Relaxed structures: Pb2HfZrO6

One point defect at a time was put into Pb2HfZrO6: Pb vacancy (site 1 of 2); Hf-on-Pb antisite (site 1 of 2); H interstitial. The perfect cell has 30 atoms. Its lattice was held, and the atoms relaxed.

Pb2HfZrO6 (R3m), relaxed in PBEsol (Quantum ESPRESSO):
{"group": "R3m", "cell": {"a": 5.849, "c": 14.544}, "sites": [["Hf", "3a", 0, 0, 0.5107], ["O", "9b", 0.1746, 0.3492, 0.5784], ["O", "9b", 0.1755, 0.3511, 0.079], ["Pb", "3a", 0, 0, 0.2863], ["Pb", "3a", 0, 0, 0.7872], ["Zr", "3a", 0, 0, 0.0115]]}

A neutral Pb vacancy (site 1 of 2) in Pb2HfZrO6 (R3m), 30-atom cell, spin-polarized, relaxed in PBEsol (Quantum ESPRESSO):
29
Lattice="-2.9244 5.0652 0 2.9244 5.0652 0 0 0 -14.5441" pbc="T T T"
Zr 0 0 -14.516
O 0 1.776 -13.395
O -1.387 4.177 -13.395
O 1.387 4.177 -13.395
Pb 0 6.754 -12.856
Hf 0 3.377 -11.981
O 0 5.147 -10.989
O -1.392 7.557 -10.989
O 1.392 7.557 -10.989
Pb 0 0 -10.388
Zr 0 6.754 -9.544
O -1.542 5.863 -8.558
O 1.542 5.863 -8.558
O 0 8.534 -8.558
Pb 0 3.377 -7.93
Hf 0 0 -7.104
O 0 1.784 -6.157
O -1.38 4.173 -6.157
O 1.38 4.173 -6.157
Pb 0 6.754 -5.502
Zr 0 3.377 -4.643
O 0 5.165 -3.716
O -1.376 7.548 -3.716
O 1.376 7.548 -3.716
Hf 0 6.754 -2.312
O -1.443 5.921 -1.144
O 1.443 5.921 -1.144
O 0 8.42 -1.144
Pb 0 3.377 -0.702

A neutral Hf-on-Pb antisite (site 1 of 2) in Pb2HfZrO6 (R3m), 30-atom cell, spin-polarized, relaxed in PBEsol (Quantum ESPRESSO):
30
Lattice="-2.9244 5.0652 0 2.9244 5.0652 0 0 0 -14.5441" pbc="T T T"
Zr 0 0 -14.276
O 0 1.776 -13.375
O -1.387 4.177 -13.375
O 1.387 4.177 -13.375
Pb 0 6.754 -12.769
Hf 0 3.377 -11.928
O 0 5.145 -10.965
O -1.393 7.558 -10.965
O 1.393 7.558 -10.965
Pb 0 0 -10.371
Zr 0 6.754 -9.505
O -1.536 5.867 -8.528
O 1.536 5.867 -8.528
O 0 8.528 -8.528
Pb 0 3.377 -8.026
Hf 0 0 -7.089
O 0 1.786 -6.16
O -1.378 4.172 -6.16
O 1.378 4.172 -6.16
Pb 0 6.754 -5.721
Zr 0 3.377 -4.747
O 0 5.126 -3.678
O -1.41 7.568 -3.678
O 1.41 7.568 -3.678
Hf 0 0 -2.637
Hf 0 6.754 -2.44
O -1.56 5.853 -1.381
O 1.56 5.853 -1.381
O 0 8.555 -1.381
Pb 0 3.377 -0.708

A neutral H interstitial in Pb2HfZrO6 (R3m), 30-atom cell, spin-polarized, relaxed in PBEsol (Quantum ESPRESSO):
31
Lattice="-2.9244 5.0652 0 2.9244 5.0652 0 0 0 -14.5441" pbc="T T T"
Zr 0 10.113 -14.354
O 0 1.747 -13.354
O -1.392 4.134 -13.386
O 1.392 4.134 -13.386
Pb 0 6.749 -12.79
Hf 0 3.348 -11.946
O 0 5.129 -10.983
O -1.386 7.552 -10.961
O 1.386 7.552 -10.961
Pb 0 10.065 -10.377
Zr 0 6.708 -9.521
O -1.547 5.833 -8.543
O 1.547 5.833 -8.543
O 0 8.492 -8.545
Pb 0 3.284 -7.997
Hf 0 10.086 -7.11
O -1.342 4.125 -6.196
O 1.342 4.125 -6.196
O 0 1.724 -6.144
Pb 0 6.68 -5.533
H 0 9.427 -4.922
Zr 0 3.35 -4.692
O 0 5.101 -3.662
O -1.418 7.455 -3.714
O 1.418 7.455 -3.714
Pb 0 0.184 -3.06
Hf 0 6.782 -2.251
O 0 8.572 -1.325
O -1.509 5.938 -1.202
O 1.509 5.938 -1.202
Pb 0 3.343 -0.664
